Relaxed structures: CaSe

Films of CaSe with (001) faces were cut to different thicknesses. Each has the bulk's composition, and bare surfaces. The in-plane lattice was held at the bulk's, and all atoms relaxed.

The (001) surface of CaSe (Fm-3m), 8.9 Å film, relaxed in PBE (Quantum ESPRESSO):
6
Lattice="4.2125 0 0 0 4.2125 0 0 0 18.9632" pbc="T T F"
Se 0 0 6.46
Ca 2.106 2.106 6.59
Ca 0 0 9.482
Se 2.106 2.106 9.482
Ca 2.106 2.106 12.373
Se 0 0 12.504

The (001) surface of CaSe (Fm-3m), 11.9 Å film, relaxed in PBE (Quantum ESPRESSO):
8
Lattice="4.2125 0 0 0 4.2125 0 0 0 21.9447" pbc="T T F"
Se 0 0 6.451
Ca 2.106 2.106 6.606
Ca 0 0 9.447
Se 2.106 2.106 9.508
Se 0 0 12.437
Ca 2.106 2.106 12.498
Ca 0 0 15.339
Se 2.106 2.106 15.494

The (001) surface of CaSe (Fm-3m), 14.9 Å film, relaxed in PBE (Quantum ESPRESSO):
10
Lattice="4.2125 0 0 0 4.2125 0 0 0 24.9263" pbc="T T F"
Se 0 0 6.456
Ca 2.106 2.106 6.602
Ca 0 0 9.459
Se 2.106 2.106 9.5
Se 0 0 12.463
Ca 2.106 2.106 12.463
Se 2.106 2.106 15.426
Ca 0 0 15.467
Ca 2.106 2.106 18.324
Se 0 0 18.47

The (001) surface of CaSe (Fm-3m), 17.9 Å film, relaxed in PBE (Quantum ESPRESSO):
12
Lattice="4.2125 0 0 0 4.2125 0 0 0 27.9079" pbc="T T F"
Se 0 0 6.455
Ca 2.106 2.106 6.604
Ca 0 0 9.456
Se 2.106 2.106 9.504
Se 0 0 12.456
Ca 2.106 2.106 12.475
Ca 0 0 15.432
Se 2.106 2.106 15.452
Se 0 0 18.404
Ca 2.106 2.106 18.452
Ca 0 0 21.303
Se 2.106 2.106 21.453
